Relaxed structures: WMo3S8

In WMo3S8, one Mo atom in 6 (site 1 of 2) was replaced by Fe or Bi. All runs used one cell of 24 atoms, in which the atoms and the lattice relaxed.

Fe substituting for Mo (site 1 of 2) in WMo3S8 (Imm2), 1 in 6, spin-polarized, relaxed in r2SCAN+D3(BJ) (VASP):
24
Lattice="-6.3545 0 0 -3.1773 0 5.4847 1.5886 12.2739 2.7423" pbc="T T T"
S -1.589 1.508 0.872
S -4.766 1.558 0.922
W -6.347 0 1.831
W -3.185 0 1.832
S -3.176 4.584 1.83
S -0.002 4.583 1.829
S -3.178 7.69 1.827
S 0 7.687 1.828
S 0 10.766 3.614
S -6.322 1.51 3.673
S -3.21 1.51 3.673
Mo -6.355 6.137 3.658
Mo -3.177 6.139 3.658
S -3.177 10.716 3.664
Mo -7.943 0 4.581
Fe -4.766 0 4.55
S -4.765 4.587 4.57
S -1.589 4.584 4.569
S -4.767 7.691 4.571
S -1.587 7.69 4.572
Mo -7.943 6.135 6.4
Mo -4.766 6.137 6.4
S -4.733 10.764 6.416
S -1.621 10.763 6.416

Fe substituting for Mo (site 1 of 2) in WMo3S8 (Imm2), 1 in 6, spin-polarized, relaxed in rev-vdW-DF2 (VASP):
24
Lattice="-6.3442 0 0 -3.1721 0 5.4793 1.586 12.2663 2.7397" pbc="T T T"
S -1.586 1.519 0.861
S -4.758 1.579 0.918
W -6.333 0 1.827
W -3.183 0 1.827
S -3.171 4.564 1.828
S -0.002 4.562 1.828
S -3.173 7.703 1.824
S 0 7.699 1.826
S 0 10.748 3.601
S -6.302 1.52 3.677
S -3.214 1.52 3.677
Mo -6.345 6.133 3.654
Mo -3.172 6.135 3.654
S -3.172 10.688 3.657
Mo -7.93 0 4.577
Fe -4.758 0 4.55
S -4.758 4.568 4.566
S -1.587 4.564 4.564
S -4.76 7.704 4.567
S -1.585 7.703 4.568
Mo -7.93 6.131 6.393
Mo -4.759 6.133 6.394
S -4.715 10.746 6.417
S -1.628 10.746 6.416

Bi substituting for Mo (site 1 of 2) in WMo3S8 (Imm2), 1 in 6, relaxed in r2SCAN+D3(BJ) (VASP):
24
Lattice="-6.5437 0 -0.0005 -3.2714 0 5.6838 1.6361 12.1763 2.8421" pbc="T T T"
S -4.908 1.495 0.959
S -1.636 1.602 1.116
W -6.592 0 1.917
W -3.225 0 1.915
S -3.273 4.568 1.895
S 0 4.57 1.896
S -3.272 7.609 1.898
S -0.001 7.611 1.897
S -6.688 1.597 3.693
S -3.125 1.598 3.692
Mo -6.544 6.088 3.79
Mo -3.272 6.086 3.79
S -3.271 10.682 3.801
S 0.001 10.574 3.958
Mo -8.178 0 4.698
Bi -4.905 0 4.737
S -4.909 4.565 4.738
S -1.636 4.568 4.74
S -4.907 7.607 4.737
S -1.637 7.608 4.737
S -5.052 10.579 6.535
S -1.489 10.579 6.534
Mo -8.179 6.091 6.632
Mo -4.908 6.089 6.632

Bi substituting for Mo (site 1 of 2) in WMo3S8 (Imm2), 1 in 6, relaxed in rev-vdW-DF2 (VASP):
24
Lattice="-6.5442 0 -0.0004 -3.2717 0 5.6829 1.6362 12.1518 2.8416" pbc="T T T"
S -4.907 1.508 0.952
S -1.635 1.625 1.126
W -6.584 0 1.917
W -3.23 0 1.917
S -3.274 4.543 1.895
S 0 4.545 1.896
S -3.272 7.609 1.899
S -0.002 7.613 1.897
S -6.698 1.621 3.689
S -3.116 1.622 3.689
Mo -6.545 6.076 3.79
Mo -3.273 6.073 3.79
S -3.271 10.643 3.794
S 0.001 10.527 3.968
Mo -8.179 0 4.691
Bi -4.906 0 4.738
S -4.91 4.539 4.738
S -1.636 4.542 4.74
S -4.908 7.607 4.737
S -1.638 7.609 4.737
S -5.061 10.531 6.53
S -1.48 10.53 6.53
Mo -8.181 6.079 6.631
Mo -4.909 6.076 6.632
